Relaxed structures: Mn2RuSn

In Mn2RuSn, the Mn atoms lie in (110) planes, which were taken in a repeating sequence of four. The spins within a plane were started parallel, and those of the four planes either along one axis (parallel, up-down-up-down or up-up-down-down), or as a flat spiral that turns by 90° from each plane to the next. The other atoms began with no moment. All orders share one cell of 16 atoms and one k-mesh, with the lattice and the atoms held as they relaxed with parallel spins. The moments' sizes were free. In “90° spiral” their directions were free too, and the other orders were computed with collinear spins.

Mn2RuSn (F-43m), spins parallel, relaxed in PBEsol (VASP):
{"group": "F-43m", "cell": {"a": 6.167}, "sites": [["Mn", "4a", 0, 0, 0], ["Mn", "4c", 0.25, 0.25, 0.25], ["Ru", "4b", 0, 0, 0.5], ["Sn", "4d", 0.25, 0.25, 0.75]]}

Mn2RuSn (F-43m), spins parallel, relaxed in r2SCAN (VASP):
{"group": "F-43m", "cell": {"a": 6.316}, "sites": [["Mn", "4a", 0, 0, 0], ["Mn", "4d", 0.25, 0.25, 0.75], ["Ru", "4b", 0, 0, 0.5], ["Sn", "4c", 0.25, 0.25, 0.25]]}

Mn2RuSn (F-43m), spins parallel, relaxed in WC (SIESTA):
{"group": "F-43m", "cell": {"a": 6.23}, "sites": [["Mn", "4a", 0, 0, 0], ["Mn", "4c", 0.25, 0.25, 0.25], ["Ru", "4b", 0, 0, 0.5], ["Sn", "4d", 0.25, 0.25, 0.75]]}
